Relaxed structures: AlVC2

A uniaxial stress strained AlVC2 along [0001]. Positive strain is tensile. Indices refer to the conventional cell of the ordered crystal (P3m1). The atoms and the rest of the lattice relaxed, so that the only stress is the imposed one.

AlVC2 (P3m1), spin-polarized, relaxed in PBEsol (VASP):
{"group": "P3m1", "cell": {"a": 3.347, "c": 12.917}, "sites": [["Al", "1a", 0, 0, 0.3559], ["Al", "1a", 0, 0, 0.6768], ["Al", "1b", "1/3", "2/3", 0.504], ["C", "1a", 0, 0, 0.1515], ["C", "1a", 0, 0, 0.5128], ["C", "1b", "1/3", "2/3", 0.3125], ["C", "1b", "1/3", "2/3", 0.8836], ["C", "1c", "2/3", "1/3", 0.0291], ["C", "1c", "2/3", "1/3", 0.7194], ["V", "1b", "1/3", "2/3", 0.038], ["V", "1c", "2/3", "1/3", 0.1964], ["V", "1c", "2/3", "1/3", 0.8661]]}

AlVC2 (P3m1), -2% uniaxial strain along [0001], spin-polarized, relaxed in PBEsol (VASP):
{"group": "P3m1", "cell": {"a": 3.361, "c": 12.659}, "sites": [["Al", "1a", 0, 0, 0.3547], ["Al", "1a", 0, 0, 0.6766], ["Al", "1b", "1/3", "2/3", 0.5027], ["C", "1a", 0, 0, 0.1531], ["C", "1a", 0, 0, 0.5127], ["C", "1b", "1/3", "2/3", 0.3139], ["C", "1b", "1/3", "2/3", 0.8826], ["C", "1c", "2/3", "1/3", 0.0302], ["C", "1c", "2/3", "1/3", 0.7176], ["V", "1b", "1/3", "2/3", 0.0383], ["V", "1c", "2/3", "1/3", 0.1974], ["V", "1c", "2/3", "1/3", 0.8664]]}

AlVC2 (P3m1), -1% uniaxial strain along [0001], spin-polarized, relaxed in PBEsol (VASP):
{"group": "P3m1", "cell": {"a": 3.354, "c": 12.788}, "sites": [["Al", "1a", 0, 0, 0.3553], ["Al", "1a", 0, 0, 0.6766], ["Al", "1b", "1/3", "2/3", 0.5032], ["C", "1a", 0, 0, 0.1523], ["C", "1a", 0, 0, 0.5127], ["C", "1b", "1/3", "2/3", 0.3133], ["C", "1b", "1/3", "2/3", 0.8831], ["C", "1c", "2/3", "1/3", 0.0297], ["C", "1c", "2/3", "1/3", 0.7185], ["V", "1b", "1/3", "2/3", 0.0381], ["V", "1c", "2/3", "1/3", 0.1969], ["V", "1c", "2/3", "1/3", 0.8663]]}

AlVC2 (P3m1), +1% uniaxial strain along [0001], spin-polarized, relaxed in PBEsol (VASP):
{"group": "P3m1", "cell": {"a": 3.339, "c": 13.047}, "sites": [["Al", "1a", 0, 0, 0.3564], ["Al", "1a", 0, 0, 0.6771], ["Al", "1b", "1/3", "2/3", 0.5049], ["C", "1a", 0, 0, 0.1506], ["C", "1a", 0, 0, 0.5128], ["C", "1b", "1/3", "2/3", 0.3117], ["C", "1b", "1/3", "2/3", 0.8841], ["C", "1c", "2/3", "1/3", 0.0285], ["C", "1c", "2/3", "1/3", 0.7202], ["V", "1b", "1/3", "2/3", 0.038], ["V", "1c", "2/3", "1/3", 0.196], ["V", "1c", "2/3", "1/3", 0.8658]]}

AlVC2 (P3m1), +2% uniaxial strain along [0001], spin-polarized, relaxed in PBEsol (VASP):
{"group": "P3m1", "cell": {"a": 3.332, "c": 13.176}, "sites": [["Al", "1a", 0, 0, 0.3569], ["Al", "1a", 0, 0, 0.6776], ["Al", "1b", "1/3", "2/3", 0.5059], ["C", "1a", 0, 0, 0.1497], ["C", "1a", 0, 0, 0.5127], ["C", "1b", "1/3", "2/3", 0.3108], ["C", "1b", "1/3", "2/3", 0.8846], ["C", "1c", "2/3", "1/3", 0.0279], ["C", "1c", "2/3", "1/3", 0.7209], ["V", "1b", "1/3", "2/3", 0.038], ["V", "1c", "2/3", "1/3", 0.1957], ["V", "1c", "2/3", "1/3", 0.8655]]}

AlVC2 (P3m1), +2% uniaxial strain along [0001], other dimensions held, spin-polarized, relaxed in PBEsol (VASP):
{"group": "P3m1", "cell": {"a": 3.346, "c": 13.176}, "sites": [["Al", "1a", 0, 0, 0.3563], ["Al", "1a", 0, 0, 0.6773], ["Al", "1b", "1/3", "2/3", 0.5047], ["C", "1a", 0, 0, 0.1508], ["C", "1a", 0, 0, 0.5127], ["C", "1b", "1/3", "2/3", 0.3115], ["C", "1b", "1/3", "2/3", 0.8847], ["C", "1c", "2/3", "1/3", 0.0283], ["C", "1c", "2/3", "1/3", 0.7212], ["V", "1b", "1/3", "2/3", 0.0376], ["V", "1c", "2/3", "1/3", 0.1952], ["V", "1c", "2/3", "1/3", 0.8659]]}
